CuSbZr2O6 (P4/mmm)

The starting structure is that of PbTiO3 (Pm-3m), with Pb replaced by equal parts of Cu and Sb and Ti replaced by Zr in one ordered arrangement.

Structure relaxed by PBE in the program Quantum ESPRESSO. Also run on that structure: the hybrid HSE03 (VASP) and PBE+U (GPAW; U = 5.0 eV on Cu 3d). Relaxed separately: the machine-learned potential SevenNet-0.

Computing times, on virtual CPUs of a shared server
Method | k-points | One run
PBE (Quantum ESPRESSO) | 6×6×3 | 2.3 min on 2 CPUs
PBE+U (GPAW) | 6×6×3 | not given
r2SCAN (VASP) | 6×6×3 | not given
HSE03 (VASP) | 3×3×2 | not given
SevenNet-0 | n/a | under 1 s on 1 CPU
One run is the wall time to compute the 10-atom cell from scratch, at fixed geometry with those k-points, plus any analysis of its bands, orbitals and charges, which differs between methods.

A machine-learned potential finds that this structure, once disturbed, distorts and gains at least 307 meV per atom. The HSE03 k-mesh misses a band edge, which was reached by a step of 0.15 eV along the PBE bands.

Method | Band gap (eV) | Formation energy (eV/atom) | Volume per atom (Å³)
PBE | 0.31 | −1.966 | 13.84
HSE03 | 1.52 | n/a | n/a
PBE+U | 0.56 | n/a | n/a
SevenNet-0 | n/a | −1.929 | 13.93

In PBE the gap is indirect; the valence edge is mainly Cu d; the conduction edge is mainly Sb p and Cu s.

At 0 K, SevenNet-0 finds it unstable, with imaginary vibration at the zone centre (down to 271i cm⁻¹).

The crystal is tetragonal (P4/mmm). Its primitive cell in POSCAR format:
CuSbZr2O6
1.0
4.0734 0 0
0 4.0734 0
0 0 8.3423
O Cu Zr Sb
6 1 2 1
Direct
0 0.5 0.2874
0.5 0 0.2874
0.5 0.5 0
0 0.5 0.7126
0.5 0 0.7126
0.5 0.5 0.5
0 0 0
0.5 0.5 0.2488
0.5 0.5 0.7512
0 0 0.5